Relaxed structures: CsRb4F5

Films of CsRb4F5 with (010) faces were cut to different thicknesses. Each has the bulk's composition, and bare surfaces. Indices refer to the conventional cell of the ordered crystal (C2/m). On the cubic axes of the simpler crystal in which Rb and Cs aren't told apart, (010) is of the type {110}. The in-plane lattice was held at the bulk's, and all atoms relaxed.

CsRb4F5 (C2/m), relaxed in r2SCAN+D3(BJ)-ATM:
{"group": "C2/m", "cell": {"a": 13.331, "b": 4.021, "c": 9.853, "beta": 119.48}, "sites": [["Cs", "2a", 0, 0, 0], ["F", "2c", 0, 0, 0.5], ["F", "4i", 0.1072, 0.5, 0.8933], ["F", "4i", 0.2033, 0, 0.3099], ["Rb", "4i", 0.0986, 0.5, 0.4018], ["Rb", "4i", 0.2011, 0, 0.7957]]}

The (010) surface of CsRb4F5 (C2/m), 4.0 Å film, relaxed in HSE06:
20
Lattice="12.2351 -0.0016 0 -2.7257 9.6203 0 0 0 15.0069" pbc="T T F"
Cs 4.755 4.809 6.23
Rb 3.38 0.905 6.647
Rb 10.234 2.837 6.639
Rb -0.725 6.781 6.639
Rb 6.13 8.713 6.647
F 7.579 3.801 6.68
F 1.93 5.818 6.68
F 6.118 -0.001 6.788
F 0.692 1.866 6.884
F 8.817 7.752 6.884
F 4.063 2.943 8.123
F 5.447 6.676 8.123
F -1.363 4.81 8.219
F 9.411 1.007 8.327
F 0.099 8.612 8.327
Rb 6.756 1.97 8.368
Rb 1.375 3.904 8.36
Rb 8.134 5.715 8.36
Rb 2.754 7.648 8.368
Cs 0 0 8.777

The (010) surface of CsRb4F5 (C2/m), 4.0 Å film, relaxed in PBEsol:
20
Lattice="12.0522 0 0 -2.6837 9.4768 0 0 0 15.0069" pbc="T T F"
Cs 4.684 4.738 6.256
Rb 3.333 0.896 6.643
Rb 10.08 2.797 6.635
Rb -0.712 6.68 6.635
Rb 6.035 8.581 6.643
F 7.46 3.749 6.694
F 1.909 5.728 6.694
F 6.026 0 6.795
F 0.682 1.838 6.88
F 8.686 7.639 6.88
F 4.002 2.901 8.127
F 5.366 6.576 8.127
F -1.342 4.738 8.212
F 9.277 0.99 8.313
F 0.092 8.487 8.313
Rb 6.656 1.941 8.372
Rb 1.351 3.842 8.364
Rb 8.017 5.635 8.364
Rb 2.712 7.535 8.372
Cs 0 0 8.751

The (010) surface of CsRb4F5 (C2/m), 4.0 Å film, relaxed in r2SCAN:
20
Lattice="12.1179 -0.0023 0 -2.7001 9.524 0 0 0 15.0069" pbc="T T F"
Cs 4.709 4.761 6.22
Rb 3.353 0.891 6.639
Rb 10.143 2.799 6.618
Rb -0.725 6.723 6.618
Rb 6.065 8.631 6.639
F 7.509 3.756 6.664
F 1.909 5.766 6.664
F 6.059 -0.001 6.785
F 0.693 1.844 6.861
F 8.725 7.678 6.861
F 4.016 2.917 8.146
F 5.402 6.605 8.146
F -1.35 4.762 8.222
F 9.318 1.003 8.343
F 0.1 8.519 8.343
Rb 6.684 1.959 8.389
Rb 1.356 3.87 8.368
Rb 8.061 5.652 8.368
Rb 2.734 7.562 8.389
Cs 0 0 8.787

The (010) surface of CsRb4F5 (C2/m), 6.0 Å film, relaxed in HSE06:
30
Lattice="12.2351 -0.0016 0 -2.7257 9.6203 0 0 0 17.0138" pbc="T T F"
Cs 4.755 4.809 6.407
F 6.118 -0.001 6.635
Rb 3.435 0.934 6.594
F 0.76 1.996 6.573
Rb 10.202 2.908 6.588
F 7.577 3.792 6.629
F 1.933 5.827 6.629
Rb -0.693 6.711 6.588
F 8.749 7.623 6.573
Rb 6.074 8.685 6.594
Cs 0 0 8.507
F 9.456 0.994 8.507
Rb 6.796 1.924 8.507
F 4.072 2.847 8.507
Rb 1.369 3.87 8.507
F -1.363 4.81 8.507
Rb 8.14 5.749 8.507
F 5.438 6.772 8.507
Rb 2.713 7.695 8.507
F 0.053 8.625 8.507
F 6.118 -0.001 10.379
Rb 3.435 0.934 10.42
F 0.76 1.996 10.441
Rb 10.202 2.908 10.426
F 7.577 3.792 10.385
F 1.933 5.827 10.385
Rb -0.693 6.711 10.426
F 8.749 7.623 10.441
Rb 6.074 8.685 10.42
Cs 4.755 4.809 10.607

The (010) surface of CsRb4F5 (C2/m), 6.0 Å film, relaxed in PBEsol:
30
Lattice="12.0522 0 0 -2.6837 9.4768 0 0 0 17.0138" pbc="T T F"
Cs 4.684 4.738 6.447
Rb 3.381 0.922 6.615
F 0.742 1.965 6.595
Rb 10.052 2.862 6.613
Rb -0.684 6.615 6.613
F 8.627 7.512 6.595
Rb 5.987 8.554 6.615
F 6.026 0 6.657
F 7.454 3.74 6.652
F 1.915 5.736 6.652
Cs 0 0 8.507
F 9.312 0.98 8.507
Rb 6.689 1.897 8.507
F 4.008 2.808 8.507
Rb 1.348 3.812 8.507
F -1.342 4.738 8.507
Rb 8.021 5.665 8.507
F 5.361 6.668 8.507
Rb 2.679 7.58 8.507
F 0.056 8.496 8.507
F 6.026 0 10.357
Rb 3.381 0.922 10.398
F 0.742 1.965 10.418
Rb 10.052 2.862 10.401
F 7.454 3.74 10.362
F 1.915 5.736 10.362
Rb -0.684 6.615 10.401
F 8.627 7.512 10.418
Rb 5.987 8.554 10.398
Cs 4.684 4.738 10.567

The (010) surface of CsRb4F5 (C2/m), 6.0 Å film, relaxed in r2SCAN:
30
Lattice="12.1179 -0.0023 0 -2.7001 9.524 0 0 0 17.0138" pbc="T T F"
Cs 4.709 4.761 6.416
F 6.059 -0.001 6.641
Rb 3.402 0.918 6.601
F 0.758 1.982 6.571
Rb 10.122 2.873 6.596
F 7.509 3.75 6.632
F 1.909 5.772 6.632
Rb -0.704 6.649 6.596
F 8.659 7.54 6.571
Rb 6.015 8.603 6.601
Cs 0 0 8.507
F 9.36 0.991 8.507
Rb 6.723 1.909 8.507
F 4.025 2.813 8.507
Rb 1.359 3.837 8.507
F -1.35 4.762 8.507
Rb 8.059 5.685 8.507
F 5.393 6.708 8.507
Rb 2.694 7.613 8.507
F 0.057 8.53 8.507
F 6.059 -0.001 10.373
Rb 3.402 0.918 10.413
F 0.758 1.982 10.443
Rb 10.122 2.873 10.418
F 7.509 3.75 10.382
F 1.909 5.772 10.382
Rb -0.704 6.649 10.418
F 8.659 7.54 10.443
Rb 6.015 8.603 10.413
Cs 4.709 4.761 10.598

The (010) surface of CsRb4F5 (C2/m), 8.0 Å film, relaxed in HSE06:
40
Lattice="12.2351 -0.0016 0 -2.7257 9.6203 0 0 0 19.0207" pbc="T T F"
Cs 4.755 4.809 6.342
Rb 3.418 0.915 6.532
Rb 6.092 8.704 6.532
F 0.704 1.994 6.625
Rb 10.189 2.915 6.575
Rb -0.68 6.704 6.575
F 8.805 7.625 6.625
F 6.118 -0.001 6.665
F 7.551 3.81 6.707
F 1.958 5.809 6.707
F 9.448 0.992 8.336
F 4.048 2.818 8.288
F 5.462 6.8 8.288
F 0.062 8.626 8.336
F -1.363 4.81 8.378
Cs 0 0 8.487
Rb 6.788 1.906 8.463
Rb 1.357 3.856 8.465
Rb 8.153 5.763 8.465
Rb 2.721 7.713 8.463
Cs 4.755 4.809 10.533
F 6.118 -0.001 10.643
Rb 3.398 0.953 10.556
Rb 10.202 2.902 10.557
Rb -0.692 6.717 10.557
Rb 6.111 8.666 10.556
F 0.707 1.991 10.733
F 7.542 3.815 10.685
F 1.967 5.803 10.685
F 8.802 7.628 10.733
F 9.439 0.998 12.314
F 0.071 8.621 12.314
Rb 6.8 1.893 12.446
F 4.05 2.816 12.396
F -1.363 4.81 12.356
F 5.459 6.803 12.396
Rb 2.709 7.725 12.446
Rb 1.337 3.895 12.489
Rb 8.172 5.724 12.489
Cs 0 0 12.679

The (010) surface of CsRb4F5 (C2/m), 8.0 Å film, relaxed in PBEsol:
40
Lattice="12.0522 0 0 -2.6837 9.4768 0 0 0 19.0207" pbc="T T F"
Cs 4.684 4.738 6.395
Rb 3.364 0.901 6.563
Rb 10.041 2.868 6.609
Rb -0.672 6.608 6.609
Rb 6.004 8.576 6.563
F 6.026 0 6.707
F 0.695 1.957 6.667
F 7.433 3.757 6.749
F 1.936 5.72 6.749
F 8.674 7.52 6.667
F 3.985 2.776 8.306
F 5.383 6.7 8.306
F 9.307 0.978 8.355
F -1.342 4.738 8.391
F 0.062 8.498 8.355
Cs 0 0 8.513
Rb 6.683 1.88 8.49
Rb 1.337 3.797 8.492
Rb 8.031 5.679 8.492
Rb 2.685 7.596 8.49
Rb 3.347 0.941 10.529
Rb 10.053 2.858 10.531
Cs 4.684 4.738 10.508
Rb -0.685 6.619 10.531
Rb 6.022 8.536 10.529
F 6.026 0 10.63
F 0.699 1.962 10.715
F 7.43 3.76 10.666
F 1.939 5.717 10.666
F 8.669 7.515 10.715
F 9.304 0.981 12.272
F -1.342 4.738 12.314
F 0.065 8.496 12.272
Rb 6.696 1.87 12.412
F 3.99 2.782 12.354
F 5.379 6.695 12.354
Rb 2.673 7.607 12.412
Rb 1.32 3.838 12.458
Rb 8.049 5.639 12.458
Cs 0 0 12.626

The (010) surface of CsRb4F5 (C2/m), 8.0 Å film, relaxed in r2SCAN:
40
Lattice="12.1179 -0.0023 0 -2.7001 9.524 0 0 0 19.0207" pbc="T T F"
Cs 4.709 4.761 6.36
Rb 3.381 0.895 6.537
Rb 6.037 8.627 6.537
F 0.708 1.975 6.635
Rb 10.104 2.881 6.586
Rb -0.686 6.64 6.586
F 8.71 7.546 6.635
F 6.059 -0.001 6.683
F 7.483 3.767 6.728
F 1.935 5.754 6.728
F 4 2.776 8.311
F 5.418 6.745 8.311
F 9.353 0.988 8.365
F -1.35 4.762 8.398
F 0.065 8.534 8.365
Cs 0 0 8.523
Rb 6.716 1.888 8.502
Rb 1.344 3.819 8.503
Rb 8.073 5.703 8.503
Rb 2.702 7.634 8.502
Rb 3.364 0.942 10.517
Rb 10.111 2.87 10.519
Cs 4.709 4.761 10.498
Rb -0.693 6.651 10.519
Rb 6.053 8.58 10.517
F 6.059 -0.001 10.622
F 0.709 1.985 10.71
F 7.474 3.771 10.655
F 1.944 5.751 10.655
F 8.709 7.537 10.71
F 9.344 0.991 12.293
F -1.35 4.762 12.338
F 0.074 8.531 12.293
Rb 6.723 1.877 12.435
F 4.001 2.786 12.386
F 5.416 6.736 12.386
Rb 2.695 7.644 12.435
Rb 1.328 3.866 12.484
Rb 8.09 5.656 12.484
Cs 0 0 12.66

The (010) surface of CsRb4F5 (C2/m), 8.0 Å film, relaxed in r2SCAN+D3(BJ)-ATM:
40
Lattice="12.0625 -0.0018 0 -2.6874 9.4795 0 0 0 19.0207" pbc="T T F"
Cs 4.688 4.739 6.354
Rb 3.364 0.889 6.533
Rb 6.012 8.589 6.533
F 0.706 1.966 6.631
Rb 10.061 2.868 6.583
Rb -0.686 6.61 6.583
F 8.669 7.512 6.631
F 6.031 -0.001 6.679
F 7.449 3.75 6.725
F 1.926 5.727 6.725
F 3.98 2.762 8.312
F 5.395 6.715 8.312
F 9.31 0.985 8.37
F -1.344 4.74 8.402
F 0.065 8.493 8.37
Cs 0 0 8.529
Rb 6.683 1.881 8.506
Rb 1.339 3.802 8.509
Rb 8.036 5.676 8.509
Rb 2.692 7.597 8.506
Rb 3.349 0.937 10.512
Rb 10.067 2.856 10.515
Cs 4.688 4.739 10.492
Rb -0.692 6.621 10.515
Rb 6.026 8.541 10.512
F 6.031 -0.001 10.619
F 0.708 1.977 10.708
F 7.44 3.752 10.651
F 1.935 5.726 10.651
F 8.667 7.501 10.708
F 9.301 0.987 12.296
F -1.344 4.74 12.342
F 0.074 8.491 12.296
Rb 6.689 1.87 12.437
F 3.982 2.773 12.389
F 5.393 6.705 12.389
Rb 2.686 7.608 12.437
Rb 1.324 3.85 12.488
Rb 8.051 5.628 12.488
Cs 0 0 12.666
